Relaxed structures: InGa3Sb4

In InGa3Sb4, every Sb atom was replaced by P or As. Each began in the structure of InGa3Sb4, and the atoms and the lattice relaxed within its symmetry.

InGa3As4 (R3m), held on the lattice of InGa3Sb4, relaxed in PBE:
{"group": "R3m", "cell": {"a": 4.473, "c": 43.803}, "sites": [["As", "3a", 0, 0, 0.1865], ["As", "3a", 0, 0, 0.4386], ["As", "3a", 0, 0, 0.6908], ["As", "3a", 0, 0, 0.9344], ["Ga", "3a", 0, 0, 0.2476], ["Ga", "3a", 0, 0, 0.4997], ["Ga", "3a", 0, 0, 0.7519], ["In", "3a", 0, 0, 0.0006]]}
